Relaxed structures: SrGa2

A uniaxial stress strained SrGa2 along [1-100]. Positive strain is tensile. The atoms and the rest of the lattice relaxed, so that the only stress is the imposed one.

SrGa2 (P6/mmm), relaxed in LAK (VASP):
{"group": "P6/mmm", "cell": {"a": 4.386, "c": 4.788}, "sites": [["Ga", "2d", "1/3", "2/3", 0.5], ["Sr", "1a", 0, 0, 0]]}

SrGa2 (P6/mmm), +1.5% uniaxial strain along [1-100], relaxed in r2SCAN (VASP):
{"group": "Cmmm", "cell": {"a": 4.297, "b": 7.572, "c": 4.779}, "sites": [["Ga", "4j", 0, 0.3339, 0.5], ["Sr", "2a", 0, 0, 0]]}

SrGa2 (P6/mmm), +1.5% uniaxial strain along [1-100], relaxed in PBEsol (VASP):
{"group": "Cmmm", "cell": {"a": 4.279, "b": 7.542, "c": 4.691}, "sites": [["Ga", "4j", 0, 0.334, 0.5], ["Sr", "2a", 0, 0, 0]]}

SrGa2 (P6/mmm), +1.5% uniaxial strain along [1-100], relaxed in PBEsol+D3(BJ) (GPAW):
{"group": "Cmmm", "cell": {"a": 4.261, "b": 7.511, "c": 4.576}, "sites": [["Ga", "4j", 0, 0.3341, 0.5], ["Sr", "2a", 0, 0, 0]]}

SrGa2 (P6/mmm), +1.5% uniaxial strain along [1-100], relaxed in LAK (VASP):
{"group": "Cmmm", "cell": {"a": 4.376, "b": 7.71, "c": 4.771}, "sites": [["Ga", "4j", 0, 0.3336, 0.5], ["Sr", "2a", 0, 0, 0]]}

SrGa2 (P6/mmm), +3% uniaxial strain along [1-100], relaxed in r2SCAN (VASP):
{"group": "Cmmm", "cell": {"a": 4.289, "b": 7.684, "c": 4.763}, "sites": [["Ga", "4j", 0, 0.3343, 0.5], ["Sr", "2a", 0, 0, 0]]}

SrGa2 (P6/mmm), +3% uniaxial strain along [1-100], relaxed in PBEsol (VASP):
{"group": "Cmmm", "cell": {"a": 4.269, "b": 7.653, "c": 4.674}, "sites": [["Ga", "4j", 0, 0.3345, 0.5], ["Sr", "2a", 0, 0, 0]]}

SrGa2 (P6/mmm), +3% uniaxial strain along [1-100], relaxed in PBEsol+D3(BJ) (GPAW):
{"group": "Cmmm", "cell": {"a": 4.255, "b": 7.622, "c": 4.546}, "sites": [["Ga", "4j", 0, 0.3347, 0.5], ["Sr", "2a", 0, 0, 0]]}

SrGa2 (P6/mmm), +3% uniaxial strain along [1-100], relaxed in LAK (VASP):
{"group": "Cmmm", "cell": {"a": 4.366, "b": 7.824, "c": 4.77}, "sites": [["Ga", "4j", 0, 0.3351, 0.5], ["Sr", "2a", 0, 0, 0]]}

SrGa2 (P6/mmm), +4.5% uniaxial strain along [1-100], relaxed in r2SCAN (VASP):
{"group": "Cmmm", "cell": {"a": 4.281, "b": 7.796, "c": 4.747}, "sites": [["Ga", "4j", 0, 0.3346, 0.5], ["Sr", "2a", 0, 0, 0]]}

SrGa2 (P6/mmm), +4.5% uniaxial strain along [1-100], relaxed in PBEsol (VASP):
{"group": "Cmmm", "cell": {"a": 4.26, "b": 7.764, "c": 4.655}, "sites": [["Ga", "4j", 0, 0.3349, 0.5], ["Sr", "2a", 0, 0, 0]]}

SrGa2 (P6/mmm), +4.5% uniaxial strain along [1-100], relaxed in PBEsol+D3(BJ) (GPAW):
{"group": "Cmmm", "cell": {"a": 4.255, "b": 7.733, "c": 4.506}, "sites": [["Ga", "4j", 0, 0.3349, 0.5], ["Sr", "2a", 0, 0, 0]]}

SrGa2 (P6/mmm), +4.5% uniaxial strain along [1-100], relaxed in LAK (VASP):
{"group": "Cmmm", "cell": {"a": 4.358, "b": 7.937, "c": 4.764}, "sites": [["Ga", "4j", 0, 0.3355, 0.5], ["Sr", "2a", 0, 0, 0]]}

SrGa2 (P6/mmm), +4.5% uniaxial strain along [1-100], other dimensions held, relaxed in r2SCAN (VASP):
{"group": "Cmmm", "cell": {"a": 4.307, "b": 7.796, "c": 4.79}, "sites": [["Ga", "4j", 0, 0.3343, 0.5], ["Sr", "2a", 0, 0, 0]]}

SrGa2 (P6/mmm), +4.5% uniaxial strain along [1-100], other dimensions held, relaxed in PBEsol (VASP):
{"group": "Cmmm", "cell": {"a": 4.29, "b": 7.764, "c": 4.704}, "sites": [["Ga", "4j", 0, 0.3347, 0.5], ["Sr", "2a", 0, 0, 0]]}

SrGa2 (P6/mmm), +4.5% uniaxial strain along [1-100], other dimensions held, relaxed in PBEsol+D3(BJ) (GPAW):
{"group": "Cmmm", "cell": {"a": 4.272, "b": 7.733, "c": 4.597}, "sites": [["Ga", "4j", 0, 0.3349, 0.5], ["Sr", "2a", 0, 0, 0]]}

SrGa2 (P6/mmm), +4.5% uniaxial strain along [1-100], other dimensions held, relaxed in LAK (VASP):
{"group": "Cmmm", "cell": {"a": 4.385, "b": 7.937, "c": 4.788}, "sites": [["Ga", "4j", 0, 0.3355, 0.5], ["Sr", "2a", 0, 0, 0]]}
